Relaxed structures: FeCoB

Biaxial strain was applied to FeCoB in the (001) plane. Positive strain is tensile. Indices refer to the conventional cell of the ordered crystal (Ima2). On the tetragonal axes of the simpler crystal in which Fe and Co aren't told apart, (001) is of the type {100}. The atoms and the rest of the lattice relaxed, so that the only stress is the imposed one.

FeCoB (Ima2), -1% biaxial strain in the (001) plane, spin-polarized, relaxed in PBE (GPAW):
{"group": "Ima2", "cell": {"a": 4.17, "b": 5.0, "c": 5.083}, "sites": [["B", "4a", 0, 0, 0.2478], ["Co", "4b", 0.25, 0.1644, 0.9177], ["Fe", "4b", 0.25, 0.6617, 0.0845]]}

FeCoB (Ima2), -2% biaxial strain in the (001) plane, spin-polarized, relaxed in PBE (GPAW):
{"group": "Ima2", "cell": {"a": 4.128, "b": 4.95, "c": 5.127}, "sites": [["B", "4a", 0, 0, 0.2482], ["Co", "4b", 0.25, 0.163, 0.9172], ["Fe", "4b", 0.25, 0.6607, 0.0846]]}

FeCoB (Ima2), -3% biaxial strain in the (001) plane, spin-polarized, relaxed in PBE (GPAW):
{"group": "Ima2", "cell": {"a": 4.086, "b": 4.899, "c": 5.174}, "sites": [["B", "4a", 0, 0, 0.2485], ["Co", "4b", 0.25, 0.1617, 0.9166], ["Fe", "4b", 0.25, 0.6597, 0.0849]]}

FeCoB (Ima2), -3% biaxial strain in the (001) plane, other dimensions held, spin-polarized, relaxed in PBE (GPAW):
{"group": "Ima2", "cell": {"a": 4.086, "b": 4.899, "c": 5.042}, "sites": [["B", "4a", 0, 0, 0.2483], ["Co", "4b", 0.25, 0.1622, 0.9165], ["Fe", "4b", 0.25, 0.6606, 0.0851]]}
